Relaxed structures: NiFe

The amount of Co in NiFe was varied, by putting it in place of one Fe atom (site 2 of 3) in cells of 36, 24 and 12 atoms. In each cell the atoms and the lattice relaxed.

NiFe (C2), spin-polarized, relaxed in PBEsol:
{"group": "C2", "cell": {"a": 4.301, "b": 7.499, "c": 4.296, "beta": 110.4}, "sites": [["Fe", "2a", 0, 0.9947, 0], ["Fe", "2b", 0, 0.1702, 0.5], ["Fe", "2b", 0, 0.5039, 0.5], ["Ni", "2a", 0, 0.3317, 0], ["Ni", "2a", 0, 0.6652, 0], ["Ni", "2b", 0, 0.8344, 0.5]]}

NiFe (C2), spin-polarized, relaxed in r2SCAN:
{"group": "C2", "cell": {"a": 4.338, "b": 7.675, "c": 4.307, "beta": 110.05}, "sites": [["Fe", "2a", 0, 0.9929, 0], ["Fe", "2b", 0, 0.1719, 0.5], ["Fe", "2b", 0, 0.5039, 0.5], ["Ni", "2a", 0, 0.3326, 0], ["Ni", "2a", 0, 0.6665, 0], ["Ni", "2b", 0, 0.8322, 0.5]]}

Co substituting for Fe (site 2 of 3) in NiFe (C2), 5.56% Co, spin-polarized, relaxed in PBEsol:
36
Lattice="-6.4523 -3.7474 0.0456 6.4523 -3.7474 -0.0456 -0.7742 -3.7474 8.0595" pbc="T T T"
Ni 0 -5.011 0
Fe 2.148 -3.782 -0.01
Ni 4.313 -2.516 -0.026
Fe 0.016 -0.048 0.009
Co 1.42 -7.462 2.003
Fe -0.71 -6.235 2.029
Fe 3.549 -6.235 1.978
Ni -2.872 -4.985 2.036
Ni 1.42 -4.979 2.003
Ni 5.711 -4.985 1.971
Fe -0.725 -3.715 2.017
Fe 3.564 -3.715 1.99
Fe 1.42 -2.418 2.003
Fe -1.469 -7.539 4.041
Ni 0.695 -6.261 4.03
Ni -1.461 -5.01 4.039
Ni 2.839 -5.011 4.007
Fe -3.629 -3.796 4.044
Fe 0.691 -3.782 4.017
Ni -1.474 -2.516 4.033
Ni -3.612 -6.256 4.055
Ni -5.773 -5.005 4.07
Fe -0.047 -9.966 6.034
Ni 2.106 -8.738 6.027
Fe -0.041 -7.468 6.043
Fe 4.259 -7.468 6.01
Fe 2.112 -6.218 6.033
Ni -0.041 -4.991 6.039
Ni -2.194 -8.741 6.056
Fe -4.346 -7.468 6.069
Fe -2.194 -6.221 6.056
Ni 1.386 -5.005 8.042
Fe -2.919 -7.539 8.071
Ni -5.082 -6.261 8.082
Ni -0.776 -6.256 8.057
Ni -2.926 -5.01 8.073

Co substituting for Fe (site 2 of 3) in NiFe (C2), 5.56% Co, spin-polarized, relaxed in r2SCAN:
36
Lattice="-6.5086 -3.822 0.032 6.5086 -3.822 -0.032 -0.7636 -3.822 8.1081" pbc="T T T"
Ni -2.157 -6.379 0.022
Fe 2.163 -3.87 -0.003
Ni -2.17 -1.279 0.01
Fe 0.027 -0.063 0.013
Co 1.436 -7.62 2.019
Fe -0.706 -6.356 2.047
Fe 3.578 -6.356 1.991
Ni -2.892 -5.101 2.036
Ni 1.436 -5.107 2.019
Ni 5.765 -5.101 2.002
Fe -0.72 -3.791 2.023
Fe 3.593 -3.791 2.015
Fe 1.436 -2.442 2.019
Ni 2.871 -5.106 4.04
Fe 0.71 -3.87 4.041
Ni -1.479 -2.557 4.049
Ni 0.68 -8.921 4.056
Fe -1.48 -7.7 4.069
Ni -3.635 -6.367 4.075
Ni 0.708 -6.379 4.061
Ni -1.466 -5.101 4.06
Fe -3.663 -3.885 4.057
Fe -0.036 -10.15 6.07
Ni -2.2 -8.932 6.089
Fe -4.368 -7.611 6.096
Fe -0.031 -7.611 6.082
Fe 4.309 -7.613 6.057
Fe -2.2 -6.325 6.089
Fe 2.145 -6.328 6.076
Ni -4.374 -5.101 6.101
Ni -0.026 -5.101 6.077
Ni -5.08 -8.921 8.122
Ni -0.763 -8.928 8.107
Fe -2.92 -7.7 8.109
Ni -5.107 -6.379 8.117
Ni -0.765 -6.367 8.103

Co substituting for Fe (site 2 of 3) in NiFe (C2), 8.33% Co, spin-polarized, relaxed in PBEsol:
24
Lattice="3.6043 3.7439 -4.0518 3.6043 -3.7439 -4.0518 -4.9815 -3.7439 -3.9946" pbc="T T T"
Fe 1.523 -2.491 -10.072
Fe 0.759 -3.78 -8.053
Ni 2.928 -2.518 -8.071
Ni 0.778 -1.262 -8.067
Ni 5.068 -1.258 -8.092
Fe 2.926 -0.036 -8.083
Fe -1.359 -0.049 -8.042
Fe 2.182 -3.716 -6.055
Fe 4.333 -2.459 -6.071
Ni 2.194 -1.239 -6.059
Fe 4.333 0.037 -6.071
Fe 2.162 1.253 -6.063
Ni 0.04 -4.975 -6.042
Fe -2.102 -3.716 -6.029
Fe 0.04 -2.416 -6.042
Ni -2.113 -1.239 -6.025
Co 0.04 0.03 -6.042
Ni 3.594 1.234 -4.055
Ni -2.847 -2.518 -4.013
Ni 1.468 -2.51 -4.034
Ni -0.697 -1.262 -4.017
Ni 3.598 -1.258 -4.049
Fe 1.44 -0.049 -4.042
Ni 0.729 -1.242 -2.019

Co substituting for Fe (site 2 of 3) in NiFe (C2), 8.33% Co, spin-polarized, relaxed in r2SCAN:
24
Lattice="3.6457 3.8093 -4.0835 3.6457 -3.8093 -4.0835 -5.0346 -3.8093 -4.0223" pbc="T T T"
Fe 1.55 -2.527 -10.141
Ni 5.133 -1.273 -8.153
Fe 2.97 -0.048 -8.153
Fe 0.762 -3.858 -8.105
Ni 2.962 -2.553 -8.123
Ni 0.802 -1.278 -8.134
Fe -1.359 -0.063 -8.093
Ni 0.043 -5.089 -6.087
Fe -2.122 -3.779 -6.079
Fe 2.209 -3.779 -6.095
Fe 4.384 -2.492 -6.118
Fe 0.043 -2.436 -6.087
Ni -2.13 -1.273 -6.065
Ni 2.217 -1.273 -6.109
Co 0.043 0.024 -6.087
Fe 4.384 0.039 -6.118
Fe 2.182 1.283 -6.116
Ni -2.875 -2.553 -4.051
Ni 1.492 -2.541 -4.062
Ni 3.634 -1.273 -4.082
Fe 1.446 -0.063 -4.081
Ni 3.629 1.269 -4.09
Ni -0.715 -1.278 -4.04
Ni 0.738 -1.281 -2.034

Co substituting for Fe (site 2 of 3) in NiFe (C2), 16.7% Co, spin-polarized, relaxed in PBEsol:
12
Lattice="4.299 0 -0.0389 2.1495 3.7259 -0.0195 1.3597 0 8.044" pbc="T T T"
Fe 2.169 3.682 -0.007
Co 1.415 0.035 2.001
Fe 3.564 1.291 1.982
Ni 5.714 2.509 1.962
Ni 4.976 1.218 3.986
Ni 2.82 2.472 4.005
Fe 4.959 3.682 3.971
Fe 4.244 0.025 6.004
Fe 2.095 1.267 6.023
Ni 4.244 2.485 6.004
Ni 3.512 1.218 8.021
Ni 5.668 2.472 8.003

Co substituting for Fe (site 2 of 3) in NiFe (C2), 16.7% Co, spin-polarized, relaxed in r2SCAN:
12
Lattice="4.3431 0 -0.0478 2.1715 3.7798 -0.0239 1.3577 0 8.114" pbc="T T T"
Fe 2.206 3.726 -0.01
Co 1.425 0.021 2.017
Fe 3.597 1.318 1.993
Ni 5.768 2.525 1.969
Ni 5.012 1.25 4.015
Ni 2.826 2.515 4.042
Fe 4.988 3.726 3.995
Fe 4.276 0.03 6.05
Ni 4.276 2.509 6.05
Fe 2.104 1.296 6.074
Ni 3.539 1.25 8.084
Ni 5.725 2.515 8.058
